Relaxed structures: HfZr2N

Films of HfZr2N with (010) faces were cut to different thicknesses. Each has the bulk's composition, and bare surfaces. Indices refer to the conventional cell of the ordered crystal (Immm). The in-plane lattice was held at the bulk's, and all atoms relaxed.

HfZr2N (Immm), relaxed in r2SCAN+SOC (our DFT code):
{"group": "Immm", "cell": {"a": 3.35, "b": 4.381, "c": 9.868}, "sites": [["Hf", "2a", 0, 0, 0], ["N", "2d", 0, 0.5, 0], ["Zr", "4i", 0, 0, 0.3449]]}

HfZr2N (Immm), relaxed in LDA (SIESTA):
{"group": "Immm", "cell": {"a": 3.277, "b": 4.337, "c": 9.68}, "sites": [["Hf", "2a", 0, 0, 0], ["N", "2d", 0, 0.5, 0], ["Zr", "4i", 0, 0, 0.3437]]}

The (010) surface of HfZr2N (Immm), 4.4 Å film, relaxed in r2SCAN (our DFT code):
8
Lattice="9.8698 0 0 0 3.3499 0 0 0 15.1888" pbc="T T F"
N 0 0 6.331
Zr 1.509 1.675 6.588
Hf 4.935 1.675 6.621
Zr 8.36 1.675 6.588
Hf 0 0 8.568
Zr 3.426 0 8.6
Zr 6.444 0 8.6
N 4.935 1.675 8.858

The (010) surface of HfZr2N (Immm), 4.4 Å film, relaxed in PBEsol (our DFT code):
8
Lattice="9.741 0 0 0 3.3041 0 0 0 15.1888" pbc="T T F"
N 0 0 6.321
Zr 1.49 1.652 6.576
Hf 4.87 1.652 6.627
Zr 8.251 1.652 6.576
Hf 0 0 8.562
Zr 3.381 0 8.613
Zr 6.36 0 8.613
N 4.87 1.652 8.868

The (010) surface of HfZr2N (Immm), 4.4 Å film, relaxed in r2SCAN+SOC (our DFT code):
8
Lattice="9.8682 0 0 0 3.3497 0 0 0 15.1888" pbc="T T F"
N 0 0 6.33
Zr 1.51 1.675 6.588
Hf 4.934 1.675 6.623
Zr 8.359 1.675 6.588
Hf 0 0 8.566
Zr 3.425 0 8.601
Zr 6.444 0 8.601
N 4.934 1.675 8.859

The (010) surface of HfZr2N (Immm), 4.4 Å film, relaxed in LDA (SIESTA):
8
Lattice="9.68 0 0 0 3.2773 0 0 0 15.1888" pbc="T T F"
N 0 0 6.317
Zr 1.49 1.639 6.579
Zr 8.19 1.639 6.579
Hf 4.84 1.639 6.654
Hf 0 0 8.534
Zr 3.35 0 8.61
Zr 6.33 0 8.61
N 4.84 1.639 8.872

The (010) surface of HfZr2N (Immm), 6.6 Å film, relaxed in r2SCAN (our DFT code):
12
Lattice="9.8698 0 0 0 3.3499 0 0 0 17.3776" pbc="T T F"
N 0 0 6.363
Zr 1.485 1.675 6.587
Hf 4.935 1.675 6.628
Zr 8.385 1.675 6.587
Hf 0 0 8.689
Zr 3.353 0 8.689
Zr 6.517 0 8.689
N 4.935 1.675 8.689
Hf 4.935 1.675 10.749
Zr 1.485 1.675 10.791
Zr 8.385 1.675 10.791
N 0 0 11.015

The (010) surface of HfZr2N (Immm), 6.6 Å film, relaxed in PBEsol (our DFT code):
12
Lattice="9.741 0 0 0 3.3041 0 0 0 17.3776" pbc="T T F"
N 0 0 6.368
Zr 1.474 1.652 6.585
Hf 4.87 1.652 6.631
Zr 8.267 1.652 6.585
Hf 0 0 8.689
Zr 3.306 0 8.689
Zr 6.435 0 8.689
N 4.87 1.652 8.689
Hf 4.87 1.652 10.747
Zr 1.474 1.652 10.792
Zr 8.267 1.652 10.792
N 0 0 11.01

The (010) surface of HfZr2N (Immm), 6.6 Å film, relaxed in r2SCAN+SOC (our DFT code):
12
Lattice="9.8682 0 0 0 3.3497 0 0 0 17.3776" pbc="T T F"
N 0 0 6.363
Zr 1.485 1.675 6.587
Hf 4.934 1.675 6.629
Zr 8.383 1.675 6.587
Hf 0 0 8.689
Zr 3.353 0 8.689
Zr 6.516 0 8.689
N 4.934 1.675 8.689
Hf 4.934 1.675 10.749
Zr 1.485 1.675 10.791
Zr 8.383 1.675 10.791
N 0 0 11.014

The (010) surface of HfZr2N (Immm), 6.6 Å film, relaxed in LDA (SIESTA):
12
Lattice="9.68 0 0 0 3.2773 0 0 0 17.3776" pbc="T T F"
N 0 0 6.388
Zr 1.473 1.639 6.61
Zr 8.207 1.639 6.61
Hf 4.84 1.639 6.653
Hf 0 0 8.689
Zr 3.276 0 8.689
Zr 6.404 0 8.689
N 4.84 1.639 8.689
Hf 4.84 1.639 10.725
Zr 1.473 1.639 10.767
Zr 8.207 1.639 10.767
N 0 0 10.99

The (010) surface of HfZr2N (Immm), 8.8 Å film, relaxed in r2SCAN (our DFT code):
16
Lattice="9.8698 0 0 0 3.3499 0 0 0 19.5663" pbc="T T F"
N 0 0 6.343
Zr 1.48 1.675 6.575
Hf 4.935 1.675 6.636
Zr 8.39 1.675 6.575
Hf 0 0 8.679
Zr 3.375 0 8.657
Zr 6.494 0 8.657
N 4.935 1.675 8.72
N 0 0 10.847
Zr 1.559 1.675 10.91
Hf 4.935 1.675 10.887
Zr 8.31 1.675 10.91
Hf 0 0 12.931
Zr 3.455 0 12.991
Zr 6.415 0 12.991
N 4.935 1.675 13.223

The (010) surface of HfZr2N (Immm), 8.8 Å film, relaxed in PBEsol (our DFT code):
16
Lattice="9.741 0 0 0 3.3041 0 0 0 19.5663" pbc="T T F"
N 0 0 6.336
Zr 1.469 1.652 6.562
Hf 4.87 1.652 6.645
Zr 8.272 1.652 6.562
Hf 0 0 8.665
Zr 3.331 0 8.665
Zr 6.41 0 8.665
N 4.87 1.652 8.736
N 0 0 10.83
Zr 1.54 1.652 10.901
Hf 4.87 1.652 10.902
Zr 8.201 1.652 10.901
Hf 0 0 12.922
Zr 3.402 0 13.004
Zr 6.339 0 13.004
N 4.87 1.652 13.23

The (010) surface of HfZr2N (Immm), 8.8 Å film, relaxed in r2SCAN+SOC (our DFT code):
16
Lattice="9.8682 0 0 0 3.3497 0 0 0 19.5663" pbc="T T F"
N 0 0 6.346
Zr 1.48 1.675 6.577
Hf 4.934 1.675 6.638
Zr 8.388 1.675 6.577
Hf 0 0 8.679
Zr 3.375 0 8.659
Zr 6.493 0 8.659
N 4.934 1.675 8.721
N 0 0 10.846
Zr 1.559 1.675 10.907
Hf 4.934 1.675 10.887
Zr 8.309 1.675 10.907
Hf 0 0 12.929
Zr 3.454 0 12.99
Zr 6.414 0 12.99
N 4.934 1.675 13.221

The (010) surface of HfZr2N (Immm), 8.8 Å film, relaxed in LDA (SIESTA):
16
Lattice="9.68 0 0 0 3.2773 0 0 0 19.5663" pbc="T T F"
N 0 0 6.353
Zr 1.467 1.639 6.588
Zr 8.213 1.639 6.588
Hf 4.84 1.639 6.687
Hf 0 0 8.665
Zr 3.299 0 8.679
Zr 6.381 0 8.679
N 4.84 1.639 8.758
N 0 0 10.808
Zr 1.541 1.639 10.887
Hf 4.84 1.639 10.901
Zr 8.139 1.639 10.887
Hf 0 0 12.879
Zr 3.373 0 12.979
Zr 6.307 0 12.979
N 4.84 1.639 13.213
